Crystal record: Pt4Au3 (R3)

This crystal was derived from Pt4Cu3 (R3) by replacing Cu by Au.

r2SCAN: meta-GGA DFT (VASP), gave the structure
HSE06: hybrid DFT (VASP), at the r2SCAN geometry
PBEsol: plane-wave DFT (VASP), relaxed for itself
PET-OMAD-S: machine-learned potential, relaxed for itself

Computing times, on virtual CPUs of a shared Intel Xeon server
Method | k-points | One run
r2SCAN (VASP) | 8×8×8 | not given
r2SCAN (GPAW) | 8×8×8 | 4.7 min on 8 CPUs
PBEsol (VASP) | 8×8×8 | not given
r2SCAN-L (VASP) | 8×8×8 | not given
HSE12s (VASP) | 6×6×6 | not given
HSE06 (VASP) | 6×6×6 | not given
PET-OMAD-S | n/a | under 1 s on 1 CPU
One run is the wall time to compute the 7-atom cell from scratch, at fixed geometry with those k-points, plus any analysis of its bands, orbitals and charges, which differs between methods. HSE06 (VASP) takes its exact exchange from every second k-point along each axis.

HSE06 tends to make a metal's bands too wide and its moments too large, so a GGA is often nearer to measurement. The density of states is a broadened average over interpolated bands, and can be 20% or more from the value at the Fermi level itself.

Formation energy (eV/atom): r2SCAN gives 0.052, PBEsol gives 0.056, PET-OMAD-S gives 0.064
Volume per atom (Å³): r2SCAN gives 16.24, PBEsol gives 15.82, PET-OMAD-S gives 15.80
Bulk modulus (GPa): PET-OMAD-S gives 221
Density of states at E_F (states/eV per atom): r2SCAN gives 0.84, HSE06 gives 0.44, PBEsol gives 0.92

It has no band gap in r2SCAN, and the states at the Fermi level are mainly Pt d. It has none in HSE12s or HSE06 either.

At 0 K, PET-OMAD-S finds no imaginary vibration in a supercell of 56 atoms. In r2SCAN it is unstable against its elements.

The crystal is trigonal (R3). Its primitive cell in fractional coordinates:
a, b, c = 4.923, 4.923, 4.923 Å; α, β, γ = 99.58°, 99.58°, 99.58°
Au 0.1383 0.2776 0.5648
Au 0.5648 0.1383 0.2776
Au 0.2776 0.5648 0.1383
Pt 0.9798 0.9798 0.9798
Pt 0.7113 0.4289 0.8555
Pt 0.8555 0.7113 0.4289
Pt 0.4289 0.8555 0.7113